Ti2Nb4C3 (P-3m1)

Ti2Nb4C3 was derived from Ta2Nb4C3 (P-3m1; itself made from Nb2C by substitution) by replacing Ta by Ti.

The geometry is from PBE (VASP, 520 eV cutoff) under symmetry constraints. Values from the machine-learned potential PET-OMat-S and r2SCAN (VASP) follow a separate relaxation.

Computing times, on virtual CPUs of a shared server
Method | k-points | One run
PBE (VASP) | 12×12×2 | 2.8 min on 1 CPU
r2SCAN (VASP) | 12×12×2 | 3 min on 4 CPUs
PET-OMat-S | n/a | under 1 s on 1 CPU
One run is the wall time to compute the 9-atom cell from scratch, at fixed geometry with those k-points, plus any analysis of its bands, orbitals and charges, which differs between methods.

The density of states is a broadened average over interpolated bands, and can be 20% or more from the value at the Fermi level itself. In a related crystal, the density of states at E_F still moved on a denser k-mesh. The formation energy's elemental references include diamond-cubic C.

Property | Method and value
Formation energy (eV/atom) | PBE gives −0.585, PET-OMat-S gives −0.554
Volume per atom (Å³) | PBE gives 13.86, PET-OMat-S gives 13.97, r2SCAN gives 13.95
Bulk modulus (GPa) | PET-OMat-S gives 179
Density of states at E_F (states/eV per atom) | PBE gives 0.73, r2SCAN gives 0.65

It has no band gap in PBE, and the states at the Fermi level are mainly Nb d and Ti d.

At 0 K, PET-OMat-S finds no imaginary vibration in a supercell of 36 atoms.

The crystal is trigonal (P-3m1). Its primitive cell in POSCAR format:
Ti2Nb4C3
1.0
2.694 0 -1.5554
-2.694 0 -1.5554
0 14.888 0
C Nb Ti
3 4 2
Direct
0 0 0.8369
0 0 0.1631
0 0 0.5
0.6667 0.3333 0.416
0.3333 0.6667 0.2471
0.6667 0.3333 0.7529
0.3333 0.6667 0.584
0.6667 0.3333 0.0848
0.3333 0.6667 0.9152